Monoclinic SnGe2Si2 from first principles

The starting structure is that of Ge (Fd-3m), with 1/5 of the Ge replaced by Sn and 2/5 of the Ge replaced by Si in one ordered arrangement.

VASP relaxed the cell in HSE06, with PBE PAW potentials (Si, Ge_d, Sn_d), a 520 eV cutoff, Gaussian smearing of 0.02 eV, 25% exact exchange screened at 0.2 1/Å, Pulay mixing, and energies, forces and stresses corrected to twice the k-points along each axis by r2SCAN's change. A copy was also relaxed with r2SCAN (VASP) and the machine-learned potential MACE-MPA-0.

Computing times, on virtual CPUs of a shared Intel Xeon server
Method | k-points | One run
HSE06 (VASP) | 3×2×3 | not given
r2SCAN (VASP) | 6×5×6 | not given
GLLB-SC (GPAW) | 6×5×6 | 5.3 min on 2 CPUs
HSE03 (VASP) | 4×3×4 | not given
MACE-MPA-0 | n/a | under 1 s on 1 CPU
One run is the wall time to compute the 10-atom cell from scratch, at fixed geometry with those k-points, plus any analysis of its bands, orbitals and charges, which differs between methods. Semilocal runs correct the energies, forces and stresses of HSE06 (VASP) for a coarse k-mesh, and a single run's time leaves them out.

The HSE06 k-mesh is coarse, which can put its gap about 0.1 eV off.

data_SnGe2Si2
_symmetry_space_group_name_H-M 'C2/m'
_symmetry_Int_Tables_number 12
_cell_length_a 21.071
_cell_length_b 4.069
_cell_length_c 5.741
_cell_angle_alpha 90
_cell_angle_beta 105.75
_cell_angle_gamma 90
loop_
_atom_site_label
_atom_site_fract_x
_atom_site_fract_y
_atom_site_fract_z
Si1 0.4486 0 0.3537
Si2 0.2533 0 0.1174
Ge1 0.3471 0 0.4733
Ge2 0.161 0 0.2895
Sn1 0.0563 0 0.918

Property | HSE06 | r2SCAN | MACE-MPA-0
Band gap (eV) | 0.76 | 0.30 | n/a
Formation energy (eV/atom) | 0.073 | 0.076 | 0.072
Volume per atom (Å³) | 23.68 | 23.75 | 24.20
Bulk modulus (GPa) | n/a | n/a | 67

In HSE06 the valence edge is mainly Sn p, Si p and Ge p. LDA in the program VASP disagrees on the band gap, giving 0.00 eV. PBEsol in the program GPAW disagrees on the band gap, giving 0.04 eV.

At 0 K, MACE-MPA-0 finds no imaginary vibration in a supercell of 80 atoms. In HSE06 it is unstable against its elements.